Computed properties of Sr2SnPbO6 (P4mm)

Sr2SnPbO6 was built from Sr2ZrTiO6 (Pmm2; itself made from PbTiO3 by substitution) by replacing Zr by Sn, then replacing Ti by Pb, then relaxing it anew from a structure of space group P4mm.

The geometry is from PBEsol (VASP, 520 eV cutoff) under symmetry constraints. Single-point runs followed with r2SCAN (VASP). Values from the machine-learned potential SevenNet-0 follow a separate relaxation.

Computing times, on virtual CPUs of a shared server
Method | k-points | One run
PBEsol (VASP) | 8×8×4 | 2.4 min on 2 CPUs
r2SCAN (VASP) | 8×8×4 | 5.1 min on 2 CPUs
SevenNet-0 | n/a | under 1 s on 1 CPU
One run is the wall time to compute the 10-atom cell from scratch, at fixed geometry with those k-points, plus any analysis of its bands, orbitals and charges, which differs between methods.

A machine-learned potential finds that this structure, once disturbed, distorts and gains at least 88 meV per atom. Spin-orbit coupling is left out of the properties listed below, though the crystal holds Pb.

The crystal is tetragonal (P4mm). Its primitive cell in JSON:
{"lattice_angstrom": [[4.1343, 0.0, 0.0], [0.0, 4.1343, 0.0], [0.0, 0.0, 8.4517]], "species": ["O", "O", "O", "O", "O", "O", "Pb", "Sr", "Sr", "Sn"], "fractional": [[0.5, 0.0, 0.2128], [0.0, 0.5, 0.2128], [0.5, 0.0, 0.7291], [0.0, 0.5, 0.7291], [0.0, 0.0, 0.9836], [0.0, 0.0, 0.5018], [0.0, 0.0, 0.2494], [0.5, 0.5, 0.0111], [0.5, 0.5, 0.5342], [0.0, 0.0, 0.7483]]}

Method | Band gap (eV) | Formation energy (eV/atom) | Volume per atom (Å³) | Bulk modulus (GPa)
PBEsol | 0.00 | −1.995 | 14.45 | n/a
SevenNet-0 | n/a | −1.927 | 14.99 | 105
r2SCAN | 0.38 | n/a | n/a | n/a

It has no band gap in PBEsol, and the states at the Fermi level are mainly O p.

At 0 K, SevenNet-0 finds it unstable, with imaginary vibration in a supercell of 40 atoms (down to 154i cm⁻¹). In PBEsol another structure, of space group I4/m, lies 69 meV/atom lower.